Relaxed structures: C10H8Br2Cl2N2Pt

In C10H8Br2Cl2N2Pt, every N atom was replaced by P, As, Sb or Bi. Each began in the structure of C10H8Br2Cl2N2Pt, and the atoms and the lattice relaxed within its symmetry.

C10H8Br2Cl2P2Pt (P-1), relaxed in rVV10:
{"group": "P-1", "cell": {"a": 3.957, "b": 8.405, "c": 10.434, "alpha": 83.76, "beta": 86.96, "gamma": 86.88}, "sites": [["Br", "2i", 0.1981, 0.7864, 0.5401], ["C", "2i", 0.3335, 0.5841, 0.3388], ["C", "2i", 0.3714, 0.7392, 0.3708], ["C", "2i", 0.3817, 0.3686, 0.8775], ["C", "2i", 0.4531, 0.5342, 0.2202], ["C", "2i", 0.4757, 0.1387, 0.7083], ["Cl", "2i", 0.0415, 0.8069, 0.8504], ["H", "2i", 0.2074, 0.498, 0.4081], ["H", "2i", 0.2913, 0.4151, 0.9671], ["H", "2i", 0.4167, 0.41, 0.2042], ["H", "2i", 0.4586, 0.0201, 0.6772], ["P", "2i", 0.3215, 0.1707, 0.8615], ["Pt", "1a", 0, 0, 0]]}

C10H8Br2Cl2P2Pt (P-1), relaxed in HSE06+D3(BJ):
{"group": "P-1", "cell": {"a": 3.976, "b": 8.391, "c": 10.312, "alpha": 84.22, "beta": 87.86, "gamma": 88.35}, "sites": [["Br", "2i", 0.2023, 0.7859, 0.5305], ["C", "2i", 0.3474, 0.5821, 0.3341], ["C", "2i", 0.3595, 0.3708, 0.8789], ["C", "2i", 0.3807, 0.7375, 0.3661], ["C", "2i", 0.4642, 0.1412, 0.7125], ["C", "2i", 0.4731, 0.5318, 0.2173], ["Cl", "2i", 0.0337, 0.8137, 0.8497], ["H", "2i", 0.2196, 0.4962, 0.4026], ["H", "2i", 0.2647, 0.4177, 0.9673], ["H", "2i", 0.4401, 0.4076, 0.2012], ["H", "2i", 0.4506, 0.0221, 0.6819], ["P", "2i", 0.2979, 0.1745, 0.8621], ["Pt", "1a", 0, 0, 0]]}

C10H8Br2Cl2As2Pt (P-1), relaxed in rVV10:
{"group": "P-1", "cell": {"a": 3.911, "b": 8.51, "c": 10.558, "alpha": 84.86, "beta": 87.27, "gamma": 85.45}, "sites": [["As", "2i", 0.3989, 0.1561, 0.8653], ["Br", "2i", 0.1769, 0.7853, 0.55], ["C", "2i", 0.3197, 0.5898, 0.3455], ["C", "2i", 0.339, 0.7449, 0.3783], ["C", "2i", 0.4124, 0.3723, 0.872], ["C", "2i", 0.4399, 0.5365, 0.2283], ["C", "2i", 0.4672, 0.8704, 0.3035], ["Cl", "2i", 0.0416, 0.799, 0.8574], ["H", "2i", 0.2097, 0.5038, 0.4152], ["H", "2i", 0.3211, 0.4221, 0.9599], ["H", "2i", 0.421, 0.4111, 0.2164], ["H", "2i", 0.4684, 0.988, 0.3363], ["Pt", "1a", 0, 0, 0]]}

C10H8Br2Cl2As2Pt (P-1), relaxed in HSE06+D3(BJ):
{"group": "P-1", "cell": {"a": 3.918, "b": 8.46, "c": 10.445, "alpha": 84.62, "beta": 87.48, "gamma": 85.52}, "sites": [["As", "2i", 0.3538, 0.1632, 0.863], ["Br", "2i", 0.1821, 0.7841, 0.5424], ["C", "2i", 0.3223, 0.5895, 0.3403], ["C", "2i", 0.3496, 0.7428, 0.3746], ["C", "2i", 0.3967, 0.3731, 0.8746], ["C", "2i", 0.4441, 0.5366, 0.2236], ["C", "2i", 0.4895, 0.866, 0.3001], ["Cl", "2i", 0.0448, 0.8067, 0.857], ["H", "2i", 0.2026, 0.505, 0.4086], ["H", "2i", 0.3039, 0.423, 0.9621], ["H", "2i", 0.4153, 0.4128, 0.21], ["H", "2i", 0.4967, 0.9826, 0.3336], ["Pt", "1a", 0, 0, 0]]}

C10H8Br2Cl2Sb2Pt (P-1), relaxed in rVV10:
{"group": "P-1", "cell": {"a": 4.024, "b": 8.597, "c": 10.731, "alpha": 87.56, "beta": 88.91, "gamma": 84.93}, "sites": [["Br", "2i", 0.153, 0.7825, 0.5593], ["C", "2i", 0.3182, 0.7463, 0.3892], ["C", "2i", 0.3191, 0.5905, 0.3536], ["C", "2i", 0.417, 0.3886, 0.8596], ["C", "2i", 0.4227, 0.8747, 0.3238], ["C", "2i", 0.4461, 0.531, 0.2405], ["Cl", "2i", 0.0092, 0.7872, 0.8646], ["H", "2i", 0.2199, 0.5068, 0.4203], ["H", "2i", 0.3224, 0.4495, 0.9415], ["H", "2i", 0.4034, 0.9901, 0.3624], ["H", "2i", 0.441, 0.4048, 0.2324], ["Pt", "1a", 0, 0, 0], ["Sb", "2i", 0.4385, 0.1481, 0.8622]]}

C10H8Br2Cl2Sb2Pt (P-1), relaxed in HSE06+D3(BJ):
{"group": "P-1", "cell": {"a": 3.926, "b": 8.576, "c": 10.641, "alpha": 86.53, "beta": 88.85, "gamma": 83.83}, "sites": [["Br", "2i", 0.159, 0.783, 0.5536], ["C", "2i", 0.3126, 0.5936, 0.3504], ["C", "2i", 0.3206, 0.7472, 0.3863], ["C", "2i", 0.4195, 0.3851, 0.8629], ["C", "2i", 0.4342, 0.8734, 0.3193], ["C", "2i", 0.437, 0.535, 0.237], ["Cl", "2i", 0.0232, 0.7951, 0.866], ["H", "2i", 0.2086, 0.511, 0.4174], ["H", "2i", 0.3263, 0.4455, 0.9449], ["H", "2i", 0.4222, 0.9873, 0.3583], ["H", "2i", 0.4235, 0.4103, 0.2285], ["Pt", "1a", 0, 0, 0], ["Sb", "2i", 0.4213, 0.15, 0.863]]}

C10H8Br2Cl2Bi2Pt (P-1), unstable to distortion according to a learned potential, relaxed in rVV10:
{"group": "P-1", "cell": {"a": 4.021, "b": 9.102, "c": 10.341, "alpha": 80.42, "beta": 78.9, "gamma": 86.25}, "sites": [["Bi", "2i", 0.4543, 0.0927, 0.1887], ["Br", "2i", 0.1484, 0.7414, 0.4227], ["C", "2i", 0.2702, 0.8777, 0.6419], ["C", "2i", 0.279, 0.7427, 0.5985], ["C", "2i", 0.3614, 0.6002, 0.6626], ["C", "2i", 0.434, 0.3409, 0.1374], ["C", "2i", 0.4877, 0.5639, 0.7836], ["Cl", "2i", 0.0321, 0.2403, 0.8761], ["H", "2i", 0.2129, 0.9803, 0.5774], ["H", "2i", 0.3192, 0.3876, 0.0513], ["H", "2i", 0.3297, 0.5058, 0.6141], ["H", "2i", 0.471, 0.556, 0.1855], ["Pt", "1a", 0, 0, 0]]}

C10H8Br2Cl2Bi2Pt (P-1), unstable to distortion according to a learned potential, relaxed in HSE06+D3(BJ):
{"group": "P-1", "cell": {"a": 4.22, "b": 8.919, "c": 10.104, "alpha": 81.41, "beta": 78.68, "gamma": 85.19}, "sites": [["Bi", "2i", 0.4767, 0.1048, 0.1709], ["Br", "2i", 0.1537, 0.7516, 0.4334], ["C", "2i", 0.2982, 0.7449, 0.6039], ["C", "2i", 0.3078, 0.8787, 0.652], ["C", "2i", 0.3716, 0.598, 0.6648], ["C", "2i", 0.4262, 0.3496, 0.1327], ["C", "2i", 0.4957, 0.4431, 0.2174], ["Cl", "2i", 0.0579, 0.2329, 0.8686], ["H", "2i", 0.2419, 0.9844, 0.593], ["H", "2i", 0.306, 0.3991, 0.0497], ["H", "2i", 0.3303, 0.5051, 0.6136], ["H", "2i", 0.4449, 0.5644, 0.1923], ["Pt", "1a", 0, 0, 0]]}
